Relaxed structures: ZrTi2H3

One point defect at a time was put into ZrTi2H3: Ti vacancy (site 1 of 2); Ti-on-Zr antisite. The perfect cell has 24 atoms. Its lattice was held, and the atoms relaxed.

ZrTi2H3 (Ama2), relaxed in PBE (VASP):
{"group": "Ama2", "cell": {"a": 4.758, "b": 13.132, "c": 4.238}, "sites": [["H", "4a", 0, 0, 0.7021], ["H", "8c", 0.0036, 0.3273, 0.6498], ["Ti", "4b", 0.25, 0.2528, 0.9108], ["Ti", "4b", 0.25, 0.4106, 0.4172], ["Zr", "4b", 0.25, 0.0855, 0.4201]]}

A neutral Ti vacancy (site 1 of 2) in ZrTi2H3 (Ama2), 24-atom cell, relaxed in PBE (VASP):
23
Lattice="-4.7582 0 -4.2377 4.7582 0 -4.2377 0 -6.5658 -2.1189" pbc="T T T"
Zr 1.179 -5.443 -8.83
H -0.033 -2.255 -7.787
H -2.379 -6.524 -7.531
H -0.001 -6.524 -7.531
Ti 3.569 -5.487 -6.722
Ti 1.183 -3.246 -6.743
Ti -1.19 -5.266 -6.6
Zr -1.19 -1.174 -6.521
H 2.432 -4.311 -5.756
H -2.352 -4.167 -5.599
H -0.027 -4.167 -5.599
H 2.433 -0.049 -5.608
Zr 1.2 -5.443 -4.592
Ti 3.569 -3.32 -4.61
Ti -3.644 -1.131 -4.55
Ti 1.265 -1.131 -4.55
H -2.441 -2.367 -3.784
H 0.061 -2.367 -3.784
H 2.412 -2.255 -3.55
Zr -1.19 -1.237 -2.636
Ti 1.196 -3.246 -2.505
H -0.053 -4.311 -1.518
H -0.054 -0.049 -1.37

A neutral Ti-on-Zr antisite in ZrTi2H3 (Ama2), 24-atom cell, relaxed in PBE (VASP):
24
Lattice="-4.7582 0 -4.2377 4.7582 0 -4.2377 0 -6.5658 -2.1189" pbc="T T T"
Zr 1.204 -5.457 -8.821
H 0.012 -2.279 -7.846
H -2.373 -6.56 -7.617
H -0.006 -6.56 -7.617
Ti 3.569 -5.47 -6.747
Ti -1.19 -5.39 -6.672
Ti 1.209 -3.23 -6.726
Zr -1.19 -1.128 -6.695
H -2.348 -4.262 -5.698
H -0.031 -4.262 -5.698
H 2.407 -4.336 -5.746
H 2.416 -0.081 -5.581
Ti 3.569 -3.309 -4.674
Zr 1.175 -5.457 -4.584
Ti -1.19 -3.264 -4.551
Ti -3.57 -1.169 -4.586
Ti 1.191 -1.169 -4.586
H 2.367 -2.279 -3.608
H -2.358 -2.177 -3.526
H -0.021 -2.177 -3.526
Ti 1.171 -3.23 -2.488
Ti -1.19 -1.123 -2.451
H -0.028 -4.336 -1.508
H -0.037 -0.081 -1.344
